Relaxed structures: LaB6

In LaB6, every La atom was replaced by Sr or Nd. Each began in the structure of LaB6, and the atoms and the lattice relaxed within its symmetry.

SrB6 (Pm-3m), held on the lattice of LaB6, relaxed in PBEsol (VASP):
{"group": "Pm-3m", "cell": {"a": 4.131}, "sites": [["B", "6f", 0.2021, 0.5, 0.5], ["Sr", "1a", 0, 0, 0]]}
